Relaxed structures: Al3As2Sb

One point defect at a time was put into Al3As2Sb: Sb-on-Al antisite (next to 3 As and 1 Sb); As vacancy. The perfect cell has 30 atoms. Its lattice was held, and the atoms relaxed.

A neutral Sb-on-Al antisite (next to 3 As and 1 Sb) in Al3As2Sb (Cm), 30-atom cell, relaxed in PBE (VASP):
30
Lattice="6.2583 6.2562 2.9454 6.2583 -6.2562 2.9454 8.3438 0 -5.8894" pbc="T T T"
Al 8.331 0.011 -5.689
Al 10.459 -2.233 -3.054
Al 10.468 2.175 -2.992
Al 14.559 -2.16 -2.941
As 10.759 -4.22 -1.618
As 14.694 -4.135 -1.454
Sb 10.384 -0.06 -1.509
Sb 6.293 -0.038 -1.479
As 10.418 4.146 -1.489
Sb 14.563 0.043 -1.435
As 14.584 4.127 -1.442
Sb 8.342 -3.93 -0.175
Al 12.65 -4.106 -0.07
Al 12.468 4.032 -0.083
Al 8.339 4.069 -0.102
Al 12.438 -0.058 0.127
Al 16.73 -0.056 0.081
Al 4.215 0.019 0.14
Al 8.349 0.038 0.194
As 12.182 2.047 1.346
As 12.524 -2.152 1.457
As 4.19 -2.083 1.46
As 4.168 2.101 1.481
As 8.262 2.161 1.484
Sb 8.342 6.209 1.515
As 8.351 -1.913 1.719
Al 10.499 -2.199 2.916
Al 6.209 2.209 2.88
Al 10.306 2.211 2.889
Sb 10.484 0.002 4.391

A neutral As vacancy in Al3As2Sb (Cm), 30-atom cell, relaxed in PBE (VASP):
29
Lattice="6.2583 6.2562 2.9454 6.2583 -6.2562 2.9454 8.3438 0 -5.8894" pbc="T T T"
Al 8.302 0.009 -5.823
Al 10.44 -2.142 -2.953
Al 10.37 2.131 -3.001
As 14.69 -4.029 -1.679
As 10.503 -4.153 -1.48
Sb 6.3 0.038 -1.478
Sb 14.547 0.057 -1.487
As 10.437 4.118 -1.48
As 14.603 4.216 -1.445
Sb 10.251 -0.03 -1.263
Al 12.65 -4.008 -0.177
Al 8.352 3.997 -0.091
Al 12.519 4.072 -0.033
Al 8.57 -3.9 0.141
Al 4.164 -0.017 0.128
Al 16.678 -0.021 0.115
Al 12.489 0.067 0.23
Al 8.091 -0.341 0.542
As 12.538 -2.116 1.437
As 4.162 -2.104 1.474
As 8.335 2.044 1.491
As 4.136 2.074 1.483
As 12.644 2.194 1.615
Al 10.307 -2.397 2.619
Al 6.389 -1.955 2.616
Al 10.44 2.181 2.884
Al 6.259 2.276 2.883
Sb 10.364 -0.139 4.257
Sb 14.602 -0.012 4.38
